Relaxed structures: RuB4

A uniaxial stress strained RuB4 along [100]. Positive strain is tensile. The atoms and the rest of the lattice relaxed, so that the only stress is the imposed one.

RuB4 (Pnnm), -2.4% uniaxial strain along [100], relaxed in PBE (VASP):
{"group": "Pnnm", "cell": {"a": 4.643, "b": 5.557, "c": 3.17}, "sites": [["B", "4g", 0.161, 0.8777, 0.5], ["B", "4g", 0.2414, 0.1802, 0.5], ["Ru", "2d", 0, 0.5, 0.5]]}

RuB4 (Pnnm), -1.2% uniaxial strain along [100], relaxed in PBE (VASP):
{"group": "Pnnm", "cell": {"a": 4.7, "b": 5.549, "c": 3.149}, "sites": [["B", "4g", 0.1597, 0.8775, 0.5], ["B", "4g", 0.2413, 0.1805, 0.5], ["Ru", "2d", 0, 0.5, 0.5]]}

RuB4 (Pnnm), +1.2% uniaxial strain along [100], relaxed in PBE (VASP):
{"group": "Pnnm", "cell": {"a": 4.814, "b": 5.529, "c": 3.11}, "sites": [["B", "4g", 0.1569, 0.877, 0.5], ["B", "4g", 0.2418, 0.1812, 0.5], ["Ru", "2d", 0, 0.5, 0.5]]}

RuB4 (Pnnm), +2.4% uniaxial strain along [100], relaxed in PBE (VASP):
{"group": "Pnnm", "cell": {"a": 4.871, "b": 5.519, "c": 3.09}, "sites": [["B", "4g", 0.1556, 0.8769, 0.5], ["B", "4g", 0.2424, 0.1817, 0.5], ["Ru", "2d", 0, 0.5, 0.5]]}

RuB4 (Pnnm), +2.4% uniaxial strain along [100], other dimensions held, relaxed in PBE (VASP):
{"group": "Pnnm", "cell": {"a": 4.871, "b": 5.539, "c": 3.13}, "sites": [["B", "4g", 0.1584, 0.8759, 0.5], ["B", "4g", 0.2411, 0.1802, 0.5], ["Ru", "2d", 0, 0.5, 0.5]]}
